AuSbS2 (P-1)

The starting structure is a calculated one from the Alexandria database (agm002181993).

r2SCAN: meta-GGA DFT (our DFT code), gave the structure
HSE06: hybrid DFT (VASP), at the r2SCAN geometry
PBEsol: plane-wave DFT (our DFT code), relaxed for itself
PET-MAD-S 1.6: machine-learned potential, relaxed for itself

Computing times, on virtual CPUs of a shared AMD EPYC server
Method | k-points | One run
r2SCAN (our DFT code) | 5×5×5 | 93 s on 1 CPU
r2SCAN (VASP) | 5×5×5 | not given
PBEsol (our DFT code) | 5×5×5 | 61 s on 1 CPU
r2SCAN+SOC (our DFT code) | 5×5×5 | 1.9 min on 2 CPUs
MGGAC (VASP) | 5×5×5 | not given
HSE12 (VASP) | 3×3×3 | not given
HSE06 (VASP) | 3×3×3 | not given
PET-MAD-S 1.6 | n/a | under 1 s on 1 CPU
One run is the wall time to compute the 8-atom cell from scratch, at fixed geometry with those k-points, plus any analysis of its bands, orbitals and charges, which differs between methods. Semilocal runs correct the energies, forces and stresses of HSE12 (VASP) and HSE06 (VASP) for a coarse k-mesh, and a single run's time leaves them out.

Spin-orbit coupling is left out of the properties listed below, though the crystal holds Sb. The formation energy's elemental references include the S8 molecule. The HSE06 k-mesh is coarse, which can put its gap about 0.05 eV off.

Triclinic, P-1 (No. 2), with a = 5.844 Å, b = 6.542 Å, c = 6.619 Å, α = 64.0°, β = 87.0°, γ = 76.8°
S 2i (0.228, 0.115, 0.860), 2i (0.391, 0.276, 0.281)
Sb 2i (0.619, 0.106, 0.699)
Au 2i (0.037, 0.535, 0.229)

Sb has 4 S at 2.46 to 2.77 Å.

At 0 K, PBEsol finds no imaginary vibration at the zone centre.

Property | r2SCAN | HSE06 | PBEsol | PET-MAD-S 1.6
Band gap (eV) | 1.29 | 1.75 | 0.78 | n/a
Formation energy (eV/atom) | −0.187 | n/a | −0.117 | −0.180
Volume per atom (Å³) | 27.64 | n/a | 25.25 | 27.27
Bulk modulus (GPa) | n/a | n/a | 20 | 21
Harmonic-mean electron mass (m_e) | 0.380 | 0.359 | 0.355 | n/a
Harmonic-mean hole mass (m_e) | 0.50 | 0.49 | 0.39 | n/a
Shear modulus (GPa) | n/a | n/a | 10 | 13
Debye temperature from elasticity (K) | n/a | n/a | 140 | 161
Highest TO phonon at Γ (cm⁻¹) | n/a | n/a | 391 | 399

In r2SCAN the gap is indirect; the valence edge is mainly S p and Au d.